Relaxed structures: HfZrZn2

One point defect at a time was put into HfZrZn2: Hf vacancy; Zn-on-Hf antisite; C interstitial. The perfect cell has 32 atoms. Its lattice was held, and the atoms relaxed.

HfZrZn2 (P4/mmm), relaxed in r2SCAN:
{"group": "P4/mmm", "cell": {"a": 3.298, "c": 6.611}, "sites": [["Hf", "1a", 0, 0, 0], ["Zn", "2h", 0.5, 0.5, 0.2429], ["Zr", "1b", 0, 0, 0.5]]}

HfZrZn2 (P4/mmm), relaxed in r2SCAN+SOC:
{"group": "P4/mmm", "cell": {"a": 3.298, "c": 6.605}, "sites": [["Hf", "1a", 0, 0, 0], ["Zn", "2h", 0.5, 0.5, 0.2426], ["Zr", "1b", 0, 0, 0.5]]}

A neutral Hf vacancy in HfZrZn2 (P4/mmm), 32-atom cell, relaxed in r2SCAN:
{"group": "I4/mmm", "cell": {"a": 9.329, "c": 13.223}, "sites": [["Hf", "2b", 0, 0, 0.5], ["Hf", "4c", 0, 0.5, 0], ["Hf", "8h", 0.249, 0.249, 0.5], ["Zn", "16n", 0, 0.2362, 0.1144], ["Zn", "16n", 0, 0.251, 0.3776], ["Zr", "4d", 0, 0.5, 0.25], ["Zr", "4e", 0, 0, 0.2497], ["Zr", "8f", 0.25, 0.25, 0.25]]}

A neutral Hf vacancy in HfZrZn2 (P4/mmm), 32-atom cell, relaxed in PBEsol:
{"group": "I4/mmm", "cell": {"a": 9.254, "c": 13.118}, "sites": [["Hf", "2b", 0, 0, 0.5], ["Hf", "4c", 0, 0.5, 0], ["Hf", "8h", 0.2476, 0.2476, 0.5], ["Zn", "16n", 0, 0.2332, 0.1132], ["Zn", "16n", 0, 0.2518, 0.377], ["Zr", "4d", 0, 0.5, 0.25], ["Zr", "4e", 0, 0, 0.2515], ["Zr", "8f", 0.25, 0.25, 0.25]]}

A neutral Hf vacancy in HfZrZn2 (P4/mmm), 32-atom cell, relaxed in r2SCAN+SOC:
{"group": "I4/mmm", "cell": {"a": 9.327, "c": 13.209}, "sites": [["Hf", "2b", 0, 0, 0.5], ["Hf", "4c", 0, 0.5, 0], ["Hf", "8h", 0.2491, 0.2491, 0.5], ["Zn", "16n", 0, 0.2362, 0.1143], ["Zn", "16n", 0, 0.251, 0.3778], ["Zr", "4d", 0, 0.5, 0.25], ["Zr", "4e", 0, 0, 0.2497], ["Zr", "8f", 0.25, 0.25, 0.25]]}

A neutral Zn-on-Hf antisite in HfZrZn2 (P4/mmm), 32-atom cell, relaxed in r2SCAN:
{"group": "I4/mmm", "cell": {"a": 9.329, "c": 13.223}, "sites": [["Hf", "2b", 0, 0, 0.5], ["Hf", "4c", 0, 0.5, 0], ["Hf", "8h", 0.2465, 0.2465, 0], ["Zn", "2a", 0, 0, 0], ["Zn", "16n", 0, 0.2427, 0.1182], ["Zn", "16n", 0, 0.2472, 0.3794], ["Zr", "4d", 0, 0.5, 0.25], ["Zr", "4e", 0, 0, 0.2455], ["Zr", "8f", 0.25, 0.25, 0.25]]}

A neutral Zn-on-Hf antisite in HfZrZn2 (P4/mmm), 32-atom cell, relaxed in PBEsol:
{"group": "I4/mmm", "cell": {"a": 9.254, "c": 13.118}, "sites": [["Hf", "2b", 0, 0, 0.5], ["Hf", "4c", 0, 0.5, 0], ["Hf", "8h", 0.2471, 0.2471, 0], ["Zn", "2a", 0, 0, 0], ["Zn", "16n", 0, 0.2424, 0.1185], ["Zn", "16n", 0, 0.247, 0.3788], ["Zr", "4d", 0, 0.5, 0.25], ["Zr", "4e", 0, 0, 0.2462], ["Zr", "8f", 0.25, 0.25, 0.25]]}

A neutral Zn-on-Hf antisite in HfZrZn2 (P4/mmm), 32-atom cell, relaxed in r2SCAN+SOC:
{"group": "I4/mmm", "cell": {"a": 9.327, "c": 13.209}, "sites": [["Hf", "2b", 0, 0, 0.5], ["Hf", "4c", 0, 0.5, 0], ["Hf", "8h", 0.2464, 0.2464, 0], ["Zn", "2a", 0, 0, 0], ["Zn", "16n", 0, 0.2429, 0.1182], ["Zn", "16n", 0, 0.2473, 0.3796], ["Zr", "4d", 0, 0.5, 0.25], ["Zr", "4e", 0, 0, 0.2456], ["Zr", "8f", 0.25, 0.25, 0.25]]}

A neutral C interstitial in HfZrZn2 (P4/mmm), 32-atom cell, relaxed in r2SCAN:
{"group": "I4/mmm", "cell": {"a": 9.329, "c": 13.223}, "sites": [["C", "2b", 0, 0, 0.5], ["Hf", "16n", 0, 0.2576, 0.2483], ["Zn", "4e", 0, 0, 0.1293], ["Zn", "4e", 0, 0, 0.3501], ["Zn", "8g", 0, 0.5, 0.1187], ["Zn", "16m", 0.25, 0.25, 0.3709], ["Zr", "8i", 0, 0.2484, 0], ["Zr", "8j", 0, 0.2383, 0.5]]}

A neutral C interstitial in HfZrZn2 (P4/mmm), 32-atom cell, relaxed in PBEsol:
{"group": "I4/mmm", "cell": {"a": 9.254, "c": 13.118}, "sites": [["C", "2b", 0, 0, 0.5], ["Hf", "16n", 0, 0.2584, 0.2482], ["Zn", "4e", 0, 0, 0.1302], ["Zn", "4e", 0, 0, 0.3498], ["Zn", "8g", 0, 0.5, 0.1173], ["Zn", "16m", 0.2499, 0.2499, 0.3714], ["Zr", "8i", 0, 0.2474, 0], ["Zr", "8j", 0, 0.2386, 0.5]]}

A neutral C interstitial in HfZrZn2 (P4/mmm), 32-atom cell, relaxed in r2SCAN+SOC:
{"group": "I4/mmm", "cell": {"a": 9.327, "c": 13.209}, "sites": [["C", "2b", 0, 0, 0.5], ["Hf", "16n", 0, 0.2575, 0.2483], ["Zn", "4e", 0, 0, 0.1294], ["Zn", "4e", 0, 0, 0.35], ["Zn", "8g", 0, 0.5, 0.119], ["Zn", "16m", 0.25, 0.25, 0.3707], ["Zr", "8i", 0, 0.2484, 0], ["Zr", "8j", 0, 0.2384, 0.5]]}
